Relaxed structures: Ag2SbAlTe4

In Ag2SbAlTe4, every Te atom was replaced by S or Se. Each began in the structure of Ag2SbAlTe4, and the atoms and the lattice relaxed within its symmetry.

Ag2SbAlTe4 (I-4), relaxed in LDA (VASP):
{"group": "I-4", "cell": {"a": 6.349, "c": 12.703}, "sites": [["Ag", "2a", 0, 0, 0], ["Ag", "2d", 0, 0.5, 0.75], ["Al", "2b", 0, 0, 0.5], ["Sb", "2c", 0, 0.5, 0.25], ["Te", "8g", 0.2251, 0.2604, 0.614]]}

Ag2SbAlTe4 (I-4), relaxed in BEEF-vdW (VASP):
{"group": "I-4", "cell": {"a": 6.623, "c": 13.022}, "sites": [["Ag", "2a", 0, 0, 0], ["Ag", "2d", 0, 0.5, 0.75], ["Al", "2b", 0, 0, 0.5], ["Sb", "2c", 0, 0.5, 0.25], ["Te", "8g", 0.2245, 0.2481, 0.6141]]}

Ag2SbAlTe4 (I-4), relaxed in HSE06 (our DFT code):
{"group": "I-4", "cell": {"a": 6.515, "c": 12.864}, "sites": [["Ag", "2a", 0, 0, 0], ["Ag", "2d", 0, 0.5, 0.75], ["Al", "2b", 0, 0, 0.5], ["Sb", "2c", 0, 0.5, 0.25], ["Te", "8g", 0.2251, 0.2486, 0.6143]]}

Ag2SbAlTe4 (I-4), relaxed in PBEsol+D3(BJ) (SIESTA):
{"group": "I-4", "cell": {"a": 6.333, "c": 12.689}, "sites": [["Ag", "2a", 0, 0, 0], ["Ag", "2d", 0, 0.5, 0.75], ["Al", "2b", 0, 0, 0.5], ["Sb", "2c", 0, 0.5, 0.25], ["Te", "8g", 0.2249, 0.2591, 0.6138]]}

Ag2SbAlS4 (I-4), unstable to distortion according to a learned potential, relaxed in PBEsol (our DFT code):
{"group": "I-4", "cell": {"a": 5.723, "c": 11.414}, "sites": [["Ag", "2a", 0, 0, 0], ["Ag", "2d", 0, 0.5, 0.75], ["Al", "2b", 0, 0, 0.5], ["S", "8g", 0.2201, 0.2424, 0.6116], ["Sb", "2c", 0, 0.5, 0.25]]}

Ag2SbAlS4 (I-4), unstable to distortion according to a learned potential, relaxed in BEEF-vdW (VASP):
{"group": "I-4", "cell": {"a": 5.931, "c": 11.47}, "sites": [["Ag", "2a", 0, 0, 0], ["Ag", "2d", 0, 0.5, 0.75], ["Al", "2b", 0, 0, 0.5], ["S", "8g", 0.2192, 0.2299, 0.6116], ["Sb", "2c", 0, 0.5, 0.25]]}

Ag2SbAlS4 (I-4), unstable to distortion according to a learned potential, relaxed in HSE06 (our DFT code):
{"group": "I-4", "cell": {"a": 5.846, "c": 11.412}, "sites": [["Ag", "2a", 0, 0, 0], ["Ag", "2d", 0, 0.5, 0.75], ["Al", "2b", 0, 0, 0.5], ["S", "8g", 0.2202, 0.2318, 0.6121], ["Sb", "2c", 0, 0.5, 0.25]]}

Ag2SbAlSe4 (I-4), unstable to distortion according to a learned potential, relaxed in PBEsol (our DFT code):
{"group": "I-4", "cell": {"a": 6.012, "c": 11.913}, "sites": [["Ag", "2a", 0, 0, 0], ["Ag", "2d", 0, 0.5, 0.75], ["Al", "2b", 0, 0, 0.5], ["Sb", "2c", 0, 0.5, 0.25], ["Se", "8g", 0.2223, 0.2469, 0.6126]]}

Ag2SbAlSe4 (I-4), unstable to distortion according to a learned potential, relaxed in LDA (VASP):
{"group": "I-4", "cell": {"a": 5.943, "c": 11.857}, "sites": [["Ag", "2a", 0, 0, 0], ["Ag", "2d", 0, 0.5, 0.75], ["Al", "2b", 0, 0, 0.5], ["Sb", "2c", 0, 0.5, 0.25], ["Se", "8g", 0.222, 0.25, 0.6124]]}

Ag2SbAlSe4 (I-4), unstable to distortion according to a learned potential, relaxed in BEEF-vdW (VASP):
{"group": "I-4", "cell": {"a": 6.233, "c": 12.039}, "sites": [["Ag", "2a", 0, 0, 0], ["Ag", "2d", 0, 0.5, 0.75], ["Al", "2b", 0, 0, 0.5], ["Sb", "2c", 0, 0.5, 0.25], ["Se", "8g", 0.2216, 0.236, 0.6127]]}

Ag2SbAlSe4 (I-4), unstable to distortion according to a learned potential, relaxed in HSE06 (our DFT code):
{"group": "I-4", "cell": {"a": 6.124, "c": 11.938}, "sites": [["Ag", "2a", 0, 0, 0], ["Ag", "2d", 0, 0.5, 0.75], ["Al", "2b", 0, 0, 0.5], ["Sb", "2c", 0, 0.5, 0.25], ["Se", "8g", 0.2222, 0.2372, 0.6129]]}

Ag2SbAlSe4 (I-4), unstable to distortion according to a learned potential, relaxed in PBEsol+D3(BJ) (SIESTA):
{"group": "I-4", "cell": {"a": 5.959, "c": 11.876}, "sites": [["Ag", "2a", 0, 0, 0], ["Ag", "2d", 0, 0.5, 0.75], ["Al", "2b", 0, 0, 0.5], ["Sb", "2c", 0, 0.5, 0.25], ["Se", "8g", 0.2219, 0.2487, 0.6123]]}
